Relaxed structures: NaLiSO

In NaLiSO, every Na atom was replaced by Rb or Cs. Each began in the structure of NaLiSO, and the atoms and the lattice relaxed within its symmetry.

NaLiSO (P3m1), unstable to distortion according to a learned potential, relaxed in PBEsol (VASP):
{"group": "P3m1", "cell": {"a": 3.989, "c": 9.528}, "sites": [["Li", "1a", 0, 0, 0.2238], ["Li", "1b", "1/3", "2/3", 0.0235], ["Na", "1a", 0, 0, 0.5104], ["Na", "1c", "2/3", "1/3", 0.8003], ["O", "1b", "1/3", "2/3", 0.8368], ["O", "1c", "2/3", "1/3", 0.3136], ["S", "1b", "1/3", "2/3", 0.6573], ["S", "1c", "2/3", "1/3", 0.1342]]}

NaLiSO (P3m1), unstable to distortion according to a learned potential, relaxed in revTPSS (VASP):
{"group": "P3m1", "cell": {"a": 4.013, "c": 9.593}, "sites": [["Li", "1a", 0, 0, 0.2235], ["Li", "1b", "1/3", "2/3", 0.0231], ["Na", "1a", 0, 0, 0.5106], ["Na", "1c", "2/3", "1/3", 0.7995], ["O", "1b", "1/3", "2/3", 0.8375], ["O", "1c", "2/3", "1/3", 0.3141], ["S", "1b", "1/3", "2/3", 0.6575], ["S", "1c", "2/3", "1/3", 0.1341]]}

RbLiSO (P3m1), unstable to distortion according to a learned potential, relaxed in PBEsol (VASP):
{"group": "P3m1", "cell": {"a": 4.545, "c": 9.924}, "sites": [["Li", "1a", 0, 0, 0.1623], ["Li", "1b", "1/3", "2/3", 0.0273], ["O", "1b", "1/3", "2/3", 0.853], ["O", "1c", "2/3", "1/3", 0.3123], ["Rb", "1a", 0, 0, 0.4884], ["Rb", "1c", "2/3", "1/3", 0.8275], ["S", "1b", "1/3", "2/3", 0.6825], ["S", "1c", "2/3", "1/3", 0.1467]]}

RbLiSO (P3m1), unstable to distortion according to a learned potential, relaxed in revTPSS (VASP):
{"group": "P3m1", "cell": {"a": 4.611, "c": 10.094}, "sites": [["Li", "1a", 0, 0, 0.159], ["Li", "1b", "1/3", "2/3", 0.0258], ["O", "1b", "1/3", "2/3", 0.8547], ["O", "1c", "2/3", "1/3", 0.3114], ["Rb", "1a", 0, 0, 0.4894], ["Rb", "1c", "2/3", "1/3", 0.8274], ["S", "1b", "1/3", "2/3", 0.6849], ["S", "1c", "2/3", "1/3", 0.1474]]}

RbLiSO (P3m1), unstable to distortion according to a learned potential, relaxed in PBEsol+D3 (SIESTA):
{"group": "P3m1", "cell": {"a": 4.526, "c": 9.751}, "sites": [["Li", "1a", 0, 0, 0.1631], ["Li", "1b", "1/3", "2/3", 0.0323], ["O", "1b", "1/3", "2/3", 0.8536], ["O", "1c", "2/3", "1/3", 0.3204], ["Rb", "1a", 0, 0, 0.4794], ["Rb", "1c", "2/3", "1/3", 0.8252], ["S", "1b", "1/3", "2/3", 0.6768], ["S", "1c", "2/3", "1/3", 0.1492]]}

CsLiSO (P3m1), unstable to distortion according to a learned potential, relaxed in PBEsol (VASP):
{"group": "P3m1", "cell": {"a": 4.76, "c": 10.037}, "sites": [["Cs", "1a", 0, 0, 0.4782], ["Cs", "1c", "2/3", "1/3", 0.8342], ["Li", "1a", 0, 0, 0.1471], ["Li", "1b", "1/3", "2/3", 0.0283], ["O", "1b", "1/3", "2/3", 0.8554], ["O", "1c", "2/3", "1/3", 0.3156], ["S", "1b", "1/3", "2/3", 0.6876], ["S", "1c", "2/3", "1/3", 0.1537]]}

CsLiSO (P3m1), unstable to distortion according to a learned potential, relaxed in revTPSS (VASP):
{"group": "P3m1", "cell": {"a": 4.832, "c": 10.27}, "sites": [["Cs", "1a", 0, 0, 0.4812], ["Cs", "1c", "2/3", "1/3", 0.8342], ["Li", "1a", 0, 0, 0.1465], ["Li", "1b", "1/3", "2/3", 0.0251], ["O", "1b", "1/3", "2/3", 0.8567], ["O", "1c", "2/3", "1/3", 0.3127], ["S", "1b", "1/3", "2/3", 0.6905], ["S", "1c", "2/3", "1/3", 0.1532]]}
